Relaxed structures: Rb2CaF2I2

In Rb2CaF2I2, every Ca atom was replaced by Mg, Zn or Sr. Each began in the structure of Rb2CaF2I2, and the atoms and the lattice relaxed within its symmetry.

Rb2CaF2I2 (I4/mmm), relaxed in PBEsol (VASP):
{"group": "I4/mmm", "cell": {"a": 4.691, "c": 18.104}, "sites": [["Ca", "2a", 0, 0, 0], ["F", "4c", 0, 0.5, 0], ["I", "4e", 0, 0, 0.172], ["Rb", "4e", 0, 0, 0.3854]]}

Rb2CaF2I2 (I4/mmm), relaxed in OFR2 (VASP):
{"group": "I4/mmm", "cell": {"a": 4.686, "c": 17.971}, "sites": [["Ca", "2a", 0, 0, 0], ["F", "4c", 0, 0.5, 0], ["I", "4e", 0, 0, 0.1723], ["Rb", "4e", 0, 0, 0.3862]]}

Rb2CaF2I2 (I4/mmm), relaxed in PBEsol+D3 (SIESTA):
{"group": "I4/mmm", "cell": {"a": 4.663, "c": 17.781}, "sites": [["Ca", "2a", 0, 0, 0], ["F", "4c", 0, 0.5, 0], ["I", "4e", 0, 0, 0.1746], ["Rb", "4e", 0, 0, 0.3861]]}

Rb2MgF2I2 (I4/mmm), unstable to distortion according to a learned potential, relaxed in r2SCAN (VASP):
{"group": "I4/mmm", "cell": {"a": 4.623, "c": 17.561}, "sites": [["F", "4c", 0, 0.5, 0], ["I", "4e", 0, 0, 0.1634], ["Mg", "2a", 0, 0, 0], ["Rb", "4e", 0, 0, 0.3948]]}

Rb2MgF2I2 (I4/mmm), unstable to distortion according to a learned potential, relaxed in OFR2 (VASP):
{"group": "I4/mmm", "cell": {"a": 4.571, "c": 17.228}, "sites": [["F", "4c", 0, 0.5, 0], ["I", "4e", 0, 0, 0.1655], ["Mg", "2a", 0, 0, 0], ["Rb", "4e", 0, 0, 0.3934]]}

Rb2ZnF2I2 (I4/mmm), unstable to distortion according to a learned potential, relaxed in r2SCAN (VASP):
{"group": "I4/mmm", "cell": {"a": 4.755, "c": 16.73}, "sites": [["F", "4c", 0, 0.5, 0], ["I", "4e", 0, 0, 0.158], ["Rb", "4e", 0, 0, 0.3978], ["Zn", "2a", 0, 0, 0]]}

Rb2ZnF2I2 (I4/mmm), unstable to distortion according to a learned potential, relaxed in OFR2 (VASP):
{"group": "I4/mmm", "cell": {"a": 4.703, "c": 16.45}, "sites": [["F", "4c", 0, 0.5, 0], ["I", "4e", 0, 0, 0.1599], ["Rb", "4e", 0, 0, 0.3964], ["Zn", "2a", 0, 0, 0]]}

Rb2SrF2I2 (I4/mmm), relaxed in r2SCAN (VASP):
{"group": "I4/mmm", "cell": {"a": 4.894, "c": 18.749}, "sites": [["F", "4c", 0, 0.5, 0], ["I", "4e", 0, 0, 0.174], ["Rb", "4e", 0, 0, 0.3805], ["Sr", "2a", 0, 0, 0]]}

Rb2SrF2I2 (I4/mmm), relaxed in OFR2 (VASP):
{"group": "I4/mmm", "cell": {"a": 4.84, "c": 18.399}, "sites": [["F", "4c", 0, 0.5, 0], ["I", "4e", 0, 0, 0.1754], ["Rb", "4e", 0, 0, 0.3799], ["Sr", "2a", 0, 0, 0]]}

Rb2SrF2I2 (I4/mmm), relaxed in PBEsol+D3 (SIESTA):
{"group": "I4/mmm", "cell": {"a": 4.819, "c": 18.157}, "sites": [["F", "4c", 0, 0.5, 0], ["I", "4e", 0, 0, 0.1776], ["Rb", "4e", 0, 0, 0.381], ["Sr", "2a", 0, 0, 0]]}

Rb2SrF2I2 (I4/mmm), held on the lattice of Rb2CaF2I2, relaxed in PBEsol (VASP):
{"group": "I4/mmm", "cell": {"a": 4.691, "c": 18.103}, "sites": [["F", "4c", 0, 0.5, 0], ["I", "4e", 0, 0, 0.1783], ["Rb", "4e", 0, 0, 0.3808], ["Sr", "2a", 0, 0, 0]]}

Rb2SrF2I2 (I4/mmm), held on the lattice of Rb2CaF2I2, relaxed in r2SCAN (VASP):
{"group": "I4/mmm", "cell": {"a": 4.743, "c": 18.34}, "sites": [["F", "4c", 0, 0.5, 0], ["I", "4e", 0, 0, 0.1771], ["Rb", "4e", 0, 0, 0.3826], ["Sr", "2a", 0, 0, 0]]}

Rb2SrF2I2 (I4/mmm), held on the lattice of Rb2CaF2I2, relaxed in OFR2 (VASP):
{"group": "I4/mmm", "cell": {"a": 4.686, "c": 17.967}, "sites": [["F", "4c", 0, 0.5, 0], ["I", "4e", 0, 0, 0.1785], ["Rb", "4e", 0, 0, 0.3821], ["Sr", "2a", 0, 0, 0]]}
